Relaxed structures: LaTiO2S

Hydrostatic pressure was applied to LaTiO2S. The atoms and the lattice relaxed at each pressure.

LaTiO2S (P4/mmm), at 2 GPa, relaxed in PBE (VASP):
{"group": "P4/mmm", "cell": {"a": 3.987, "c": 4.755}, "sites": [["La", "1a", 0, 0, 0], ["O", "2e", 0, 0.5, 0.5], ["S", "1c", 0.5, 0.5, 0], ["Ti", "1d", 0.5, 0.5, 0.5]]}

LaTiO2S (P4/mmm), at 6 GPa, relaxed in PBE (VASP):
{"group": "P4/mmm", "cell": {"a": 3.959, "c": 4.691}, "sites": [["La", "1a", 0, 0, 0], ["O", "2e", 0, 0.5, 0.5], ["S", "1c", 0.5, 0.5, 0], ["Ti", "1d", 0.5, 0.5, 0.5]]}
